Monoclinic Os2CrFeSb6As2 from first principles

Os2CrFeSb6As2 was built from OsFeSb3As (Pm; itself made from FeSb2 by substitution) by replacing 50% of the Fe by Cr in an ordered pattern.

Method
We optimised the atoms and lattice with plane-wave PBEsol in VASP, keeping the symmetry. For comparison we relaxed it with the machine-learned potential PET-OMat-S.

Computing times, on virtual CPUs of a shared server
Method | k-points | One run
PBEsol (VASP) | 6×6×6 | 4.4 min on 12 CPUs
PET-OMat-S | n/a | under 1 s on 1 CPU
One run is the wall time to compute the 12-atom cell from scratch, at fixed geometry with those k-points, plus any analysis of its bands, orbitals and charges, which differs between methods.

The spins were started parallel, and another order may lie lower.

Structure
{"space_group": "Cm (No. 8)", "abc_angstrom": [11.528, 6.279, 8.624], "angles": [90, 130.67, 90], "sites": [["Cr", "2a", 0.9965, 0, 0.9856], ["Fe", "2a", 0.4977, 0, 0.9894], ["As", "2a", 0.9054, 0, 0.6308], ["As", "2a", 0.4212, 0, 0.6563], ["Sb", "2a", 0.1029, 0, 0.3732], ["Sb", "2a", 0.5873, 0, 0.3501], ["Sb", "4b", 0.2254, 0.2534, 0.1415], ["Sb", "4b", 0.274, 0.2464, 0.8587], ["Os", "4b", 0.4951, 0.2501, 0.5071]]}

Stability
At 0 K, PET-OMat-S finds no imaginary vibration in a supercell of 48 atoms. Its PBEsol energy of mixing from OsFeSb3As and OsCrSb3As in the Pm structure is −6 meV/atom.

Properties
Formation energy (eV/atom): PBEsol gives −0.045, PET-OMat-S gives −0.001
Spin moment per atom (μB): PBEsol gives 0.16
Volume per atom (Å³): PBEsol gives 19.73, PET-OMat-S gives 20.39
Bulk modulus (GPa): PET-OMat-S gives 108

It has no band gap in PBEsol, and the states at the Fermi level are mainly Fe d, Cr d and Os d.